Crystal record: Zr6C2O (Pnnm)

The starting structure is a calculated one from the Alexandria database (agm005709731).

Method
Our DFT code relaxed the cell in r2SCAN, with our DFT code's soft PAW datasets, plane waves to 500 eV, Gaussian smearing of 0.1 eV. That geometry also served for the hybrid HSE06 (our DFT code). A copy was also relaxed with PBEsol (our DFT code) and the machine-learned potential SevenNet-l3i5.

Computing times, on virtual CPUs of a shared AMD EPYC server
Method | k-points | One run
r2SCAN (our DFT code) | 6×6×3 | 1.9 min on 1 CPU
r2SCAN (VASP) | 6×6×3 | not given
PBEsol (our DFT code) | 6×6×3 | 59 s on 1 CPU
SCAN+rVV10 (VASP) | 6×6×3 | not given
r2SCAN (our DFT code, second run) | 6×6×3 | 92 s on 2 CPUs
HSE06 (our DFT code) | 6×6×3 | 54 s on 8 CPUs
SevenNet-l3i5 | n/a | under 1 s on 1 CPU
One run is the wall time to compute the 18-atom cell from scratch, at fixed geometry with those k-points, plus any analysis of its bands, orbitals and charges, which differs between methods.

The formation energy's elemental references include diamond-cubic C. HSE06 tends to make a metal's bands too wide and its moments too large, so a GGA is often nearer to measurement. The density of states is a broadened average over interpolated bands, and can be 20% or more from the value at the Fermi level itself.

Structure
Orthorhombic, Pnnm (No. 58), with a = 5.334 Å, b = 5.691 Å, c = 9.921 Å
C 4e (0, 0, 0.168)
O 2c (0, 1/2, 0)
Zr 4g (0.233, 0.167, 0), 8h (0.247, 0.171, 0.335)

Properties
Property | r2SCAN | HSE06 | PBEsol | SevenNet-l3i5
Formation energy (eV/atom) | −1.134 | n/a | −1.065 | −0.972
Volume per atom (Å³) | 16.73 | n/a | 16.22 | 16.74
Bulk modulus (GPa) | n/a | n/a | 154 | 135
Density of states within 0.4 eV of E_F (states/eV per atom) | 0.69 | 0.53 | 0.77 | n/a
Shear modulus (GPa) | n/a | n/a | 67 | 51
Debye temperature from elasticity (K) | n/a | n/a | 417 | 367
Highest phonon at Γ (cm⁻¹) | n/a | n/a | 563 | 462

It has no band gap in r2SCAN, and the states at the Fermi level are mainly Zr d. It has none in HSE06 either.

Stability
At 0 K, PBEsol finds no imaginary vibration at the zone centre.